Relaxed structures: WMo

In WMo, every Mo atom was replaced by Ti, Nb or Ru. Each began in the structure of WMo, and the atoms and the lattice relaxed within its symmetry.

WMo (P42/mmc), relaxed in r2SCAN (our DFT code):
{"group": "P4_2/mmc", "cell": {"a": 5.027, "c": 5.072}, "sites": [["Mo", "4k", 0.2497, 0.5, 0.5], ["W", "2c", 0, 0.5, 0], ["W", "2e", 0, 0, 0.25]]}

WMo (P42/mmc), relaxed in PBEsol (our DFT code):
{"group": "P4_2/mmc", "cell": {"a": 5.001, "c": 5.046}, "sites": [["Mo", "4k", 0.2498, 0.5, 0.5], ["W", "2c", 0, 0.5, 0], ["W", "2e", 0, 0, 0.25]]}

WMo (P42/mmc), relaxed in optB88-vdW (Quantum ESPRESSO):
{"group": "P4_2/mmc", "cell": {"a": 5.043, "c": 5.09}, "sites": [["Mo", "4k", 0.2498, 0.5, 0.5], ["W", "2c", 0, 0.5, 0], ["W", "2e", 0, 0, 0.25]]}

WMo (P42/mmc), relaxed in SCAN+rVV10 (VASP):
{"group": "P4_2/mmc", "cell": {"a": 5.005, "c": 5.037}, "sites": [["Mo", "4k", 0.2497, 0.5, 0.5], ["W", "2c", 0, 0.5, 0], ["W", "2e", 0, 0, 0.25]]}

WMo (P42/mmc), relaxed in r2SCAN+SOC (our DFT code):
{"group": "P4_2/mmc", "cell": {"a": 5.025, "c": 5.078}, "sites": [["Mo", "4k", 0.2497, 0.5, 0.5], ["W", "2c", 0, 0.5, 0], ["W", "2e", 0, 0, 0.25]]}

WMo (P42/mmc), relaxed in HSE06 (our DFT code):
{"group": "P4_2/mmc", "cell": {"a": 5.011, "c": 5.054}, "sites": [["Mo", "4k", 0.2503, 0.5, 0.5], ["W", "2c", 0, 0.5, 0], ["W", "2e", 0, 0, 0.25]]}

WTi (P42/mmc), relaxed in r2SCAN (our DFT code):
{"group": "P4_2/mmc", "cell": {"a": 5.054, "c": 5.104}, "sites": [["Ti", "4k", 0.248, 0.5, 0.5], ["W", "2c", 0, 0.5, 0], ["W", "2e", 0, 0, 0.25]]}

WTi (P42/mmc), relaxed in PBEsol (our DFT code):
{"group": "P4_2/mmc", "cell": {"a": 5.007, "c": 5.093}, "sites": [["Ti", "4k", 0.2476, 0.5, 0.5], ["W", "2c", 0, 0.5, 0], ["W", "2e", 0, 0, 0.25]]}

WTi (P42/mmc), relaxed in r2SCAN+SOC (our DFT code):
{"group": "P4_2/mmc", "cell": {"a": 5.045, "c": 5.118}, "sites": [["Ti", "4k", 0.2479, 0.5, 0.5], ["W", "2c", 0, 0.5, 0], ["W", "2e", 0, 0, 0.25]]}

WTi (P42/mmc), relaxed in HSE06 (our DFT code):
{"group": "P4_2/mmc", "cell": {"a": 5.055, "c": 5.076}, "sites": [["Ti", "4k", 0.248, 0.5, 0.5], ["W", "2c", 0, 0.5, 0], ["W", "2e", 0, 0, 0.25]]}

WNb (P42/mmc), relaxed in r2SCAN (our DFT code):
{"group": "P4_2/mmc", "cell": {"a": 5.138, "c": 5.192}, "sites": [["Nb", "4k", 0.2476, 0.5, 0.5], ["W", "2c", 0, 0.5, 0], ["W", "2e", 0, 0, 0.25]]}

WNb (P42/mmc), relaxed in PBEsol (our DFT code):
{"group": "P4_2/mmc", "cell": {"a": 5.105, "c": 5.158}, "sites": [["Nb", "4k", 0.2478, 0.5, 0.5], ["W", "2c", 0, 0.5, 0], ["W", "2e", 0, 0, 0.25]]}

WNb (P42/mmc), relaxed in optB88-vdW (Quantum ESPRESSO):
{"group": "P4_2/mmc", "cell": {"a": 5.149, "c": 5.198}, "sites": [["Nb", "4k", 0.248, 0.5, 0.5], ["W", "2c", 0, 0.5, 0], ["W", "2e", 0, 0, 0.25]]}

WNb (P42/mmc), relaxed in SCAN+rVV10 (VASP):
{"group": "P4_2/mmc", "cell": {"a": 5.115, "c": 5.146}, "sites": [["Nb", "4k", 0.2476, 0.5, 0.5], ["W", "2c", 0, 0.5, 0], ["W", "2e", 0, 0, 0.25]]}

WNb (P42/mmc), relaxed in r2SCAN+SOC (our DFT code):
{"group": "P4_2/mmc", "cell": {"a": 5.135, "c": 5.2}, "sites": [["Nb", "4k", 0.2476, 0.5, 0.5], ["W", "2c", 0, 0.5, 0], ["W", "2e", 0, 0, 0.25]]}

WNb (P42/mmc), relaxed in HSE06 (our DFT code):
{"group": "P4_2/mmc", "cell": {"a": 5.118, "c": 5.183}, "sites": [["Nb", "4k", 0.2477, 0.5, 0.5], ["W", "2c", 0, 0.5, 0], ["W", "2e", 0, 0, 0.25]]}

WRu (P42/mmc), unstable to distortion according to a learned potential, relaxed in r2SCAN (our DFT code):
{"group": "P4_2/mmc", "cell": {"a": 4.97, "c": 4.873}, "sites": [["Ru", "4k", 0.2525, 0.5, 0.5], ["W", "2c", 0, 0.5, 0], ["W", "2e", 0, 0, 0.25]]}

WRu (P42/mmc), unstable to distortion according to a learned potential, relaxed in PBEsol (our DFT code):
{"group": "P4_2/mmc", "cell": {"a": 4.94, "c": 4.87}, "sites": [["Ru", "4k", 0.2519, 0.5, 0.5], ["W", "2c", 0, 0.5, 0], ["W", "2e", 0, 0, 0.25]]}

WRu (P42/mmc), unstable to distortion according to a learned potential, relaxed in r2SCAN+SOC (our DFT code):
{"group": "P4_2/mmc", "cell": {"a": 4.966, "c": 4.885}, "sites": [["Ru", "4k", 0.2525, 0.5, 0.5], ["W", "2c", 0, 0.5, 0], ["W", "2e", 0, 0, 0.25]]}

WRu (P42/mmc), unstable to distortion according to a learned potential, relaxed in HSE06 (our DFT code):
{"group": "P4_2/mmc", "cell": {"a": 4.974, "c": 4.812}, "sites": [["Ru", "4k", 0.2547, 0.5, 0.5], ["W", "2c", 0, 0.5, 0], ["W", "2e", 0, 0, 0.25]]}

WNb (P42/mmc), held on the lattice of WMo, relaxed in r2SCAN (our DFT code):
{"group": "P4_2/mmc", "cell": {"a": 5.027, "c": 5.072}, "sites": [["Nb", "4k", 0.2477, 0.5, 0.5], ["W", "2c", 0, 0.5, 0], ["W", "2e", 0, 0, 0.25]]}

WNb (P42/mmc), held on the lattice of WMo, relaxed in PBEsol (our DFT code):
{"group": "P4_2/mmc", "cell": {"a": 5.001, "c": 5.046}, "sites": [["Nb", "4k", 0.2479, 0.5, 0.5], ["W", "2c", 0, 0.5, 0], ["W", "2e", 0, 0, 0.25]]}

WNb (P42/mmc), held on the lattice of WMo, relaxed in r2SCAN+SOC (our DFT code):
{"group": "P4_2/mmc", "cell": {"a": 5.025, "c": 5.078}, "sites": [["Nb", "4k", 0.2477, 0.5, 0.5], ["W", "2c", 0, 0.5, 0], ["W", "2e", 0, 0, 0.25]]}

WNb (P42/mmc), held on the lattice of WMo, relaxed in HSE06 (our DFT code):
{"group": "P4_2/mmc", "cell": {"a": 5.011, "c": 5.054}, "sites": [["Nb", "4k", 0.2476, 0.5, 0.5], ["W", "2c", 0, 0.5, 0], ["W", "2e", 0, 0, 0.25]]}
